Relaxed structures: PbMgSe2

Films of PbMgSe2 with (11-20) faces were cut to different thicknesses. Each has the bulk's composition, and bare surfaces. Indices refer to the conventional cell of the ordered crystal (R-3m). The in-plane lattice was held at the bulk's, and all atoms relaxed.

PbMgSe2 (R-3m), relaxed in r2SCAN (VASP):
{"group": "R-3m", "cell": {"a": 4.097, "c": 20.556}, "sites": [["Mg", "3a", 0, 0, 0], ["Pb", "3b", 0, 0, 0.5], ["Se", "6c", 0, 0, 0.2617]]}

The (11-20) surface of PbMgSe2 (R-3m), 4.1 Å film, relaxed in r2SCAN (VASP):
8
Lattice="7.2488 0.0134 0 -2.3277 6.703 0 0 0 15.037" pbc="T T F"
Pb 3.624 0.007 6.53
Se 1.051 2.003 6.506
Se 3.87 4.714 6.506
Mg -1.164 3.352 7.316
Mg 0 0 7.721
Se 5.034 1.362 8.531
Pb 2.461 3.358 8.507
Se -0.113 5.354 8.531

The (11-20) surface of PbMgSe2 (R-3m), 4.1 Å film, relaxed in PBEsol (VASP):
8
Lattice="7.1695 -0.0003 0 -2.3148 6.6661 0 0 0 15.037" pbc="T T F"
Pb 3.585 0 6.542
Se 1.059 1.974 6.482
Se 3.796 4.691 6.482
Mg -1.157 3.333 7.305
Mg 0 0 7.732
Pb 2.427 3.333 8.495
Se 4.953 1.358 8.555
Se -0.099 5.308 8.555

The (11-20) surface of PbMgSe2 (R-3m), 6.1 Å film, relaxed in r2SCAN (VASP):
12
Lattice="7.2488 0.0134 0 -2.3277 6.703 0 0 0 17.074" pbc="T T F"
Pb 3.624 0.007 6.394
Se 0.813 1.744 6.52
Se 4.108 4.972 6.52
Mg -1.164 3.352 6.871
Mg 0 0 8.537
Se 4.866 1.471 8.537
Pb 2.461 3.358 8.537
Se 0.055 5.246 8.537
Mg -1.164 3.352 10.203
Se 0.813 1.744 10.554
Se 4.108 4.972 10.554
Pb 3.624 0.007 10.68

The (11-20) surface of PbMgSe2 (R-3m), 6.1 Å film, relaxed in PBEsol (VASP):
12
Lattice="7.1695 -0.0003 0 -2.3148 6.6661 0 0 0 17.074" pbc="T T F"
Pb 3.585 0 6.398
Se 0.836 1.703 6.527
Se 4.019 4.963 6.527
Mg -1.157 3.333 6.877
Mg 0 0 8.537
Se 4.809 1.47 8.537
Pb 2.427 3.333 8.537
Se 0.046 5.196 8.537
Mg -1.157 3.333 10.197
Se 0.836 1.703 10.547
Se 4.019 4.963 10.547
Pb 3.585 0 10.676

The (11-20) surface of PbMgSe2 (R-3m), 8.1 Å film, relaxed in r2SCAN (VASP):
16
Lattice="7.2488 0.0134 0 -2.3277 6.703 0 0 0 19.111" pbc="T T F"
Se 0.996 1.946 6.137
Se 3.926 4.771 6.137
Pb 3.624 0.007 6.214
Mg -1.164 3.352 6.915
Mg 0 0 7.452
Se 5.024 1.407 8.223
Pb 2.461 3.358 8.169
Se -0.103 5.309 8.223
Pb 3.624 0.007 10.942
Se 1.061 1.958 10.888
Se 3.86 4.759 10.888
Mg -1.164 3.352 11.66
Mg 0 0 12.196
Pb 2.461 3.358 12.897
Se 5.089 1.419 12.974
Se -0.168 5.297 12.974

The (11-20) surface of PbMgSe2 (R-3m), 8.1 Å film, relaxed in PBEsol (VASP):
16
Lattice="7.1695 -0.0003 0 -2.3148 6.6661 0 0 0 19.111" pbc="T T F"
Se 0.985 1.872 6.212
Se 3.87 4.794 6.212
Pb 3.585 0 6.362
Mg -1.157 3.333 6.961
Mg 0 0 7.663
Pb 2.427 3.333 8.215
Se 4.952 1.444 8.364
Se -0.097 5.222 8.364
Se 1.06 1.889 10.747
Se 3.794 4.777 10.747
Pb 3.585 0 10.896
Mg -1.157 3.333 11.448
Mg 0 0 12.15
Pb 2.427 3.333 12.749
Se 5.027 1.461 12.899
Se -0.172 5.205 12.899
